Relaxed structures: Cs2SnBrI3

Films of Cs2SnBrI3 with (100) faces were cut to different thicknesses. Each has the bulk's composition, and bare surfaces. Indices refer to the conventional cell of the ordered crystal (Immm). On the tetragonal axes of the simpler crystal in which Br and I aren't told apart, (100) is of the type {100}. The in-plane lattice was held at the bulk's, and all atoms relaxed.

Cs2SnBrI3 (Immm), relaxed in PBEsol:
{"group": "Immm", "cell": {"a": 5.784, "b": 6.111, "c": 18.991}, "sites": [["Br", "2b", 0, 0.5, 0.5], ["Cs", "4i", 0, 0, 0.3629], ["I", "2d", 0, 0.5, 0], ["I", "4i", 0, 0, 0.1647], ["Sn", "2a", 0, 0, 0]]}

Cs2SnBrI3 (Immm), relaxed in r2SCAN+D3(BJ):
{"group": "Immm", "cell": {"a": 5.807, "b": 6.138, "c": 19.221}, "sites": [["Br", "2b", 0, 0.5, 0.5], ["Cs", "4i", 0, 0, 0.3623], ["I", "2d", 0, 0.5, 0], ["I", "4i", 0, 0, 0.1648], ["Sn", "2a", 0, 0, 0]]}

The (100) surface of Cs2SnBrI3 (Immm), 5.8 Å film, relaxed in HSE06:
14
Lattice="19.4616 0 0 0 6.2231 0 0 0 15.8829" pbc="T T F"
I 9.731 0 6.215
Sn 9.731 3.111 6.509
Br 0 0 6.662
I 6.539 3.111 6.671
I 12.922 3.111 6.671
Cs 2.743 3.111 7.059
Cs 16.719 3.111 7.059
Cs 6.988 0 8.824
Cs 12.473 0 8.824
I 3.192 0 9.212
I 16.27 0 9.212
Br 9.731 3.111 9.221
Sn 0 0 9.374
I 0 3.111 9.668

The (100) surface of Cs2SnBrI3 (Immm), 5.8 Å film, relaxed in PBEsol:
14
Lattice="18.9947 0 0 0 6.1109 0 0 0 15.8829" pbc="T T F"
I 9.497 0 6.067
Sn 9.497 3.055 6.377
I 6.345 3.055 6.593
I 12.65 3.055 6.593
Br 0 0 6.792
Cs 2.629 3.055 7.18
Cs 16.366 3.055 7.18
Cs 6.868 0 8.703
Cs 12.126 0 8.703
Br 9.497 3.055 9.09
I 3.152 0 9.289
I 15.842 0 9.289
Sn 0 0 9.506
I 0 3.055 9.816

The (100) surface of Cs2SnBrI3 (Immm), 5.8 Å film, relaxed in r2SCAN:
14
Lattice="19.3924 0 0 0 6.1869 0 0 0 15.8829" pbc="T T F"
I 9.696 0 6.2
Sn 9.696 3.093 6.494
Br 0 0 6.667
I 6.501 3.093 6.684
I 12.892 3.093 6.684
Cs 2.696 3.093 7.016
Cs 16.696 3.093 7.016
Cs 7 0 8.866
Cs 12.393 0 8.866
I 3.196 0 9.199
I 16.197 0 9.199
Br 9.696 3.093 9.216
Sn 0 0 9.389
I 0 3.093 9.683

The (100) surface of Cs2SnBrI3 (Immm), 5.8 Å film, relaxed in r2SCAN+D3(BJ):
14
Lattice="19.2231 0 0 0 6.14 0 0 0 15.8829" pbc="T T F"
I 9.612 0 6.174
Sn 9.612 3.07 6.474
Br 0 0 6.679
I 6.427 3.07 6.68
I 12.797 3.07 6.68
Cs 2.65 3.07 7
Cs 16.573 3.07 7
Cs 6.961 0 8.883
Cs 12.262 0 8.883
I 3.185 0 9.203
I 16.038 0 9.203
Br 9.612 3.07 9.204
Sn 0 0 9.409
I 0 3.07 9.709

The (100) surface of Cs2SnBrI3 (Immm), 8.6 Å film, relaxed in HSE06:
21
Lattice="19.4616 0 0 0 6.2231 0 0 0 18.7658" pbc="T T F"
Br 0 0.002 6.422
I 9.731 6.222 6.412
Sn 9.731 3.111 6.569
Cs 2.786 3.109 6.776
I 6.581 3.111 6.815
I 12.88 3.111 6.815
Cs 16.675 3.109 6.776
Sn 0 -0.001 9.383
I 3.189 -0.001 9.383
Cs 7.088 -0.001 9.383
Cs 12.374 -0.001 9.383
I 16.272 -0.001 9.383
I 0 3.111 9.383
Br 9.731 3.111 9.383
Cs 2.786 3.113 11.989
I 6.581 3.111 11.951
I 12.88 3.111 11.951
Cs 16.675 3.113 11.989
Sn 9.731 3.111 12.197
Br 0 6.22 12.343
I 9.731 0 12.354

The (100) surface of Cs2SnBrI3 (Immm), 8.6 Å film, relaxed in PBEsol:
21
Lattice="18.9947 0 0 0 6.1109 0 0 0 18.7658" pbc="T T F"
I 9.497 6.11 6.428
Br 0 0.003 6.451
Sn 9.497 3.055 6.592
Cs 2.695 3.052 6.828
Cs 16.299 3.052 6.828
I 6.392 3.055 6.908
I 12.603 3.055 6.908
Sn 0 -0.001 9.383
I 3.147 -0.001 9.383
Cs 6.958 -0.001 9.383
Cs 12.037 -0.001 9.383
I 15.848 -0.001 9.383
I 0 3.055 9.383
Br 9.497 3.055 9.383
Cs 2.695 3.058 11.938
I 6.392 3.055 11.858
I 12.603 3.055 11.858
Cs 16.299 3.058 11.938
Sn 9.497 3.055 12.174
I 9.497 0 12.338
Br 0 6.107 12.314

The (100) surface of Cs2SnBrI3 (Immm), 8.6 Å film, relaxed in r2SCAN:
21
Lattice="19.3924 0 0 0 6.1869 0 0 0 18.7658" pbc="T T F"
Br 0 0.001 6.419
I 9.696 6.186 6.41
Sn 9.696 3.093 6.571
Cs 2.752 3.091 6.767
Cs 16.64 3.091 6.767
I 6.543 3.093 6.854
I 12.849 3.093 6.854
Sn 0 -0.001 9.383
I 3.193 -0.001 9.383
Cs 7.084 -0.001 9.383
Cs 12.309 -0.001 9.383
I 16.2 -0.001 9.383
I 0 3.093 9.383
Br 9.696 3.093 9.383
I 6.543 3.093 11.912
I 12.849 3.093 11.912
Cs 2.752 3.095 11.999
Cs 16.64 3.095 11.999
Sn 9.696 3.093 12.195
Br 0 6.184 12.347
I 9.696 0 12.356

The (100) surface of Cs2SnBrI3 (Immm), 8.6 Å film, relaxed in r2SCAN+D3(BJ):
21
Lattice="19.2231 0 0 0 6.14 0 0 0 18.7658" pbc="T T F"
Br 0 0 6.418
I 9.612 -0.001 6.409
Sn 9.612 3.07 6.573
Cs 2.713 3.068 6.756
Cs 16.511 3.068 6.756
I 6.468 3.069 6.877
I 12.755 3.069 6.877
Sn 0 -0.001 9.383
I 3.18 -0.001 9.383
Cs 7.028 -0.001 9.383
Cs 12.195 -0.001 9.383
I 16.043 -0.001 9.383
I 0 3.069 9.383
Br 9.612 3.069 9.383
I 6.468 3.07 11.889
I 12.755 3.07 11.889
Cs 2.713 3.071 12.01
Cs 16.511 3.071 12.01
Sn 9.612 3.069 12.193
Br 0 6.139 12.348
I 9.612 0 12.357

The (100) surface of Cs2SnBrI3 (Immm), 11.5 Å film, relaxed in HSE06:
28
Lattice="19.4616 0 0 0 6.2231 0 0 0 21.6487" pbc="T T F"
I 9.731 6.22 6.126
Sn 9.731 3.109 6.344
Br 0 0.002 6.569
I 6.548 3.109 6.62
I 12.914 3.109 6.62
Cs 2.834 3.111 6.987
Cs 16.628 3.111 6.987
Cs 7.1 6.22 8.97
Cs 12.361 6.22 8.97
Br 9.731 3.109 9.061
Sn 0 0.001 9.32
I 3.182 0 9.333
I 16.279 0 9.333
I 0 3.112 9.57
I 9.731 6.221 12.078
I 6.548 3.111 12.316
Sn 9.731 3.11 12.329
I 12.913 3.111 12.316
Br 0 0.002 12.588
Cs 2.63 3.113 12.679
Cs 16.831 3.113 12.679
Cs 6.897 6.222 14.662
Cs 12.565 6.222 14.662
I 3.183 0.002 15.028
I 16.279 0.002 15.028
Br 9.731 3.109 15.08
Sn 0 0.002 15.304
I 0 3.113 15.523

The (100) surface of Cs2SnBrI3 (Immm), 11.5 Å film, relaxed in PBEsol:
28
Lattice="18.9947 0 0 0 6.1109 0 0 0 21.6487" pbc="T T F"
I 9.497 6.107 6.182
Sn 9.497 3.052 6.402
Br 0 0.005 6.66
I 6.365 3.052 6.73
I 12.629 3.052 6.73
Cs 2.716 3.054 7.105
Cs 16.278 3.054 7.105
Cs 6.942 6.107 9.014
Cs 12.052 6.107 9.014
Br 9.497 3.052 9.125
Sn 0 0.002 9.425
I 3.14 0 9.432
I 15.854 0 9.432
I 0 3.057 9.667
I 9.497 6.108 11.982
I 6.357 3.055 12.217
Sn 9.497 3.052 12.224
I 12.638 3.055 12.217
Br 0 0.003 12.524
Cs 2.555 3.058 12.635
Cs 16.44 3.058 12.635
Cs 6.781 0 14.544
Cs 12.214 0 14.544
I 3.132 0.002 14.919
I 15.863 0.002 14.919
Br 9.497 3.049 14.988
Sn 0 0.002 15.246
I 0 3.058 15.467

The (100) surface of Cs2SnBrI3 (Immm), 11.5 Å film, relaxed in r2SCAN:
28
Lattice="19.3924 0 0 0 6.1869 0 0 0 21.6487" pbc="T T F"
I 9.696 6.183 6.141
Sn 9.696 3.09 6.345
Br 0 0.003 6.608
I 6.508 3.09 6.655
I 12.884 3.09 6.655
Cs 2.792 3.094 7.013
Cs 16.6 3.094 7.013
Cs 7.083 6.184 9.021
Cs 12.309 6.184 9.021
Br 9.696 3.089 9.066
Sn 0 0.002 9.375
I 3.185 0 9.43
I 16.207 0 9.43
I 0 3.095 9.614
I 9.696 6.184 12.034
I 6.511 3.092 12.218
I 12.882 3.092 12.218
Sn 9.696 3.091 12.274
Br 0 0.003 12.583
Cs 2.613 3.095 12.627
Cs 16.78 3.095 12.627
Cs 6.904 6.185 14.636
Cs 12.489 6.185 14.636
I 3.188 0.002 14.994
I 16.204 0.002 14.994
Br 9.696 3.089 15.041
Sn 0 0.002 15.304
I 0 3.096 15.508

The (100) surface of Cs2SnBrI3 (Immm), 11.5 Å film, relaxed in r2SCAN+D3(BJ):
28
Lattice="19.2231 0 0 0 6.14 0 0 0 21.6487" pbc="T T F"
I 9.612 6.137 6.188
Sn 9.612 3.067 6.382
Br 0 0.001 6.612
I 6.436 3.067 6.712
I 12.787 3.067 6.712
Cs 2.746 3.07 7.013
Cs 16.477 3.07 7.013
Br 9.612 3.067 9.105
Cs 7.013 6.137 9.077
Cs 12.21 6.137 9.077
Sn 0 0.001 9.394
I 3.173 0 9.471
I 16.05 0 9.471
I 0 3.071 9.623
I 9.612 6.138 12.025
I 6.439 3.069 12.177
I 12.785 3.069 12.177
Sn 9.612 3.068 12.255
Br 0 0.001 12.544
Cs 2.598 3.071 12.572
Cs 16.625 3.071 12.572
Cs 6.865 6.139 14.636
Cs 12.358 6.139 14.636
I 3.175 0.001 14.937
I 16.048 0.001 14.937
Br 9.612 3.068 15.037
Sn 0 0.001 15.267
I 0 3.072 15.461

The (100) surface of Cs2SnBrI3 (Immm), 14.4 Å film, relaxed in HSE06:
35
Lattice="19.4616 0 0 0 6.2231 0 0 0 24.5316" pbc="T T F"
Br 0 0.001 6.362
I 9.731 6.221 6.366
Sn 9.731 3.111 6.537
Cs 2.806 3.11 6.804
I 6.573 3.11 6.813
I 12.889 3.11 6.813
Cs 16.655 3.11 6.804
Sn 0 0 9.222
Br 9.731 3.111 9.303
I 3.187 6.222 9.274
Cs 7.059 6.222 9.252
Cs 12.402 6.222 9.252
I 16.275 6.222 9.274
I 0 3.111 9.373
Cs 2.692 3.111 12.266
I 6.575 3.111 12.266
Sn 9.731 3.111 12.266
I 12.886 3.111 12.266
Cs 16.769 3.111 12.266
Br 0 6.222 12.266
I 9.731 6.222 12.266
I 0 3.11 15.159
Br 9.731 3.111 15.228
Cs 7.059 0 15.279
Cs 12.402 0 15.279
Sn 0 6.222 15.31
I 3.187 6.222 15.258
I 16.275 6.222 15.258
Cs 2.806 3.111 17.728
I 6.573 3.111 17.719
I 12.889 3.111 17.719
Cs 16.655 3.111 17.728
Sn 9.731 3.111 17.994
I 9.731 0 18.166
Br 0 6.22 18.169

The (100) surface of Cs2SnBrI3 (Immm), 14.4 Å film, relaxed in PBEsol:
35
Lattice="18.9947 0 0 0 6.1109 0 0 0 24.5316" pbc="T T F"
Br 0 0.004 6.438
I 9.497 6.11 6.441
Sn 9.497 3.054 6.611
Cs 2.702 3.053 6.913
Cs 16.292 3.053 6.913
I 6.386 3.054 6.962
I 12.608 3.054 6.962
Sn 0 0 9.289
I 3.143 6.11 9.344
Cs 6.924 6.11 9.327
Cs 12.071 6.11 9.327
I 15.852 6.11 9.344
Br 9.497 3.054 9.368
I 0 3.055 9.458
Cs 2.625 3.055 12.266
I 6.383 3.055 12.266
Sn 9.497 3.055 12.266
I 12.612 3.055 12.266
Cs 16.37 3.055 12.266
Br 0 6.11 12.266
I 9.497 6.11 12.266
I 0 3.054 15.073
I 3.143 0 15.188
Cs 6.924 0 15.204
Cs 12.071 0 15.204
I 15.852 0 15.188
Br 9.497 3.055 15.164
Sn 0 6.109 15.242
Cs 2.702 3.057 17.619
I 6.386 3.055 17.57
I 12.608 3.055 17.57
Cs 16.292 3.057 17.619
Sn 9.497 3.055 17.92
I 9.497 0 18.09
Br 0 6.106 18.094

The (100) surface of Cs2SnBrI3 (Immm), 14.4 Å film, relaxed in r2SCAN:
35
Lattice="19.3924 0 0 0 6.1869 0 0 0 24.5316" pbc="T T F"
Br 0 0.001 6.373
I 9.696 6.186 6.392
Sn 9.696 3.092 6.554
Cs 2.765 3.092 6.81
Cs 16.628 3.092 6.81
I 6.534 3.092 6.87
I 12.859 3.092 6.87
Sn 0 0 9.248
Br 9.696 3.092 9.32
I 3.19 6.186 9.323
Cs 7.051 6.186 9.303
Cs 12.341 6.186 9.303
I 16.203 6.186 9.323
I 0 3.093 9.403
Cs 2.68 3.093 12.266
I 6.538 3.093 12.266
Sn 9.696 3.093 12.266
I 12.854 3.093 12.266
Cs 16.713 3.093 12.266
Br 0 6.186 12.266
I 9.696 6.186 12.266
I 0 3.092 15.129
I 3.19 -0.001 15.209
Cs 7.051 0 15.229
Cs 12.341 0 15.229
I 16.203 -0.001 15.209
Br 9.696 3.093 15.212
Sn 0 6.186 15.283
Cs 2.765 3.094 17.722
I 6.534 3.093 17.661
I 12.859 3.093 17.661
Cs 16.628 3.094 17.722
Sn 9.696 3.093 17.978
I 9.696 0 18.139
Br 0 6.184 18.159

The (100) surface of Cs2SnBrI3 (Immm), 14.4 Å film, relaxed in r2SCAN+D3(BJ):
35
Lattice="19.2231 0 0 0 6.14 0 0 0 24.5316" pbc="T T F"
Br 0 0 6.394
I 9.612 -0.001 6.423
Sn 9.612 3.069 6.576
Cs 2.721 3.068 6.832
Cs 16.502 3.068 6.832
I 6.459 3.069 6.925
I 12.764 3.069 6.925
Br 9.612 3.069 9.34
Sn 0 6.139 9.281
Cs 6.992 6.139 9.346
Cs 12.231 6.139 9.346
I 0 3.069 9.441
I 3.177 6.139 9.376
I 16.046 6.139 9.376
Cs 2.668 3.069 12.266
I 6.465 3.069 12.266
Sn 9.612 3.069 12.266
I 12.758 3.069 12.266
Cs 16.555 3.069 12.266
Br 0 6.139 12.266
I 9.612 6.139 12.266
I 0 3.069 15.091
I 3.177 0 15.155
Cs 6.992 0 15.186
Cs 12.231 0 15.186
I 16.046 0 15.155
Br 9.612 3.07 15.192
Sn 0 6.139 15.25
I 6.459 3.069 17.606
I 12.764 3.069 17.606
Cs 2.721 3.07 17.7
Cs 16.502 3.07 17.7
Sn 9.612 3.069 17.955
Br 0 6.139 18.138
I 9.612 6.139 18.109
